La3MnSnO8 (Cmcm)

The starting structure is that of La3PbVO8 (Cmcm), with V replaced by Mn, and Pb replaced by Sn.

VASP relaxed the atoms and the lattice in PBE+U, with PBE PAW potentials (O, Mn_pv, Sn_d, La), a 520 eV cutoff, Gaussian smearing of 0.05 eV, U = 3.9 eV on Mn d and 4×4×3 k-points along the computed cell's own vectors. r2SCAN was run once at that geometry, with no U, from the same starting spins. The spins are collinear and spin–orbit coupling is left out, so no moment has an orbital part. An atom's moment is the part within a sphere round it, so the atoms' moments needn't add up to the cell's. In a test, such moments on V to Ni lay typically 0.2 to 0.4 μB from measured ordered moments. In a test, a search of spin orders like the one below ended with antiparallel spins for three in four known antiferromagnets, and with parallel ones for seven in eight ferromagnets.

Computing times, on virtual CPUs of a shared Intel Xeon server
Method | k-points | Work | Runs | Total CPU time
PBE+U (VASP) | 4×4×3 | 1 cell of 26 atoms, relaxed | 5 | 4.9 h
r2SCAN (VASP) | 4×4×3 | 1 cell of 26 atoms, fixed geometry | 1 | 3.9 h
A total includes any relaxation, mostly from another method's geometry, and further runs for band edges, spin states, other properties or references, whose cells and meshes can differ.

The PBE+U formation energy is against the pure elements, each relaxed by the same method but with no U on Mn. It includes the fitted corrections of Wang et al. (2021) that the Materials Project uses: −0.687 eV for each O and −1.668 eV for each Mn. In a test on known compounds, such values lay typically 0.05 eV per atom from measured enthalpies, and over 0.18 in one case of ten. It doesn't show whether the crystal is stable against other compounds.

The crystal is orthorhombic, Cmcm (No. 63), with a = 5.873 Å, b = 17.910 Å, c = 7.857 Å. These and the sites are of the conventional cell, and the computed one has 26 atoms.

Element | Site | Position | Spin moment in PBE+U (μB) | Spin moment in r2SCAN (μB)
O | 8f | 0, 0.7343, 0.0641 | −0.04 | 0.02
O | 8e | 0.2404, 0, 0 | 0.00 | 0.00
O | 8g | 0.2442, 0.3778, 1/4 | −0.01 | 0.00
O | 8g | 0.2683, 0.1230, 1/4 | 0.00 | 0.04
Mn | 4c | 0, 0.6851, 1/4 | 2.08 | 1.81
Sn | 4c | 0, 0.2929, 1/4 | −0.03 | −0.02
La | 4c | 0, 0.4946, 1/4 | 0.00 | 0.00
La | 8f | 0, 0.1060, 0.5075 | 0.00 | 0.00

Net spin moment of the 26-atom cell: PBE+U gives 4.00 μB, r2SCAN gives 4.00 μB
Formation energy: PBE+U gives −2.957 eV/atom
Volume: PBE+U gives 15.89 Å³ per atom

In PBE+U the state given has parallel spins, and a gap at the computed k-points. Its spins started with sizes of 5 μB on Mn. The crystal was first relaxed from a start with parallel spins, and one other pattern of signs was then tried at that geometry. The first state is the one given. The other had antiparallel spins that cancel, and lay 2 meV per atom of Mn above it. So small a difference leaves the true order open. The relaxation kept the symmetry of the atoms and their starting spins. Any distortions of under 0.02 Å were then averaged out.